Tetragonal SrRhAl6 from first principles

The starting structure is a calculated one from the Alexandria database (agm003771374).

Structure relaxed by r2SCAN in our DFT code. Relaxed separately: PBEsol (our DFT code) and the machine-learned potential PET-MAD-S 1.6.

Computing times, on virtual CPUs of a shared AMD EPYC server
Method | k-points | One run
r2SCAN (our DFT code) | 9×9×5 | 43 s on 1 CPU
PBEsol (our DFT code) | 9×9×5 | 20 s on 1 CPU
r2SCAN+SOC (our DFT code) | 9×9×5 | 72 s on 1 CPU
MS-PBEl (VASP) | 9×9×5 | not given
HSE06 (our DFT code) | 7×7×4 | 52 s on 2 CPUs
HSE12s (our DFT code) | 7×7×4 | 67 s on 2 CPUs
PET-MAD-S 1.6 | n/a | under 1 s on 1 CPU
One run is the wall time to compute the 8-atom cell from scratch, at fixed geometry with those k-points, plus any analysis of its bands, orbitals and charges, which differs between methods.

The resistivity is only the part that phonons cause in a perfect, ordered crystal, by the Boltzmann equation with harmonic phonons and no thermal expansion. In tests, half of 74 compounds measured 1.1 to 2 times r2SCAN's value, or 1.2 to 2.1 times PBEsol's, in part from their defects. A quarter measured more, carbides often several times as much, and a few about a third less than was computed. The mean over directions is the inverse of the mean conductivity, and is near a polycrystal's value. The density of states is a broadened average over interpolated bands, and can be 20% or more from the value at the Fermi level itself.

Tetragonal, P4/mmm (No. 123), with a = 4.293 Å, c = 8.563 Å
Al 2h (1/2, 1/2, 0.151), 4i (0, 1/2, 0.341)
Sr 1a (0, 0, 0)
Rh 1b (0, 0, 1/2)

Property | Method and value
Formation energy (eV/atom) | r2SCAN gives −0.464, PBEsol gives −0.412, PET-MAD-S 1.6 gives −0.459
Volume per atom (Å³) | r2SCAN gives 19.72, PBEsol gives 19.44, PET-MAD-S 1.6 gives 19.64
Resistivity from phonons at 300 K (mean over directions), in μΩ cm | r2SCAN gives 14.1, PBEsol gives 13.3
Bulk modulus (GPa) | PBEsol gives 80, PET-MAD-S 1.6 gives 76
Density of states at E_F (states/eV per atom) | r2SCAN gives 0.34, PBEsol gives 0.35

It has no band gap in r2SCAN, and the states at the Fermi level are mainly Al p. It has none in HSE06 or HSE12s either.

At 0 K, r2SCAN finds no imaginary vibration in a supercell of 144 atoms.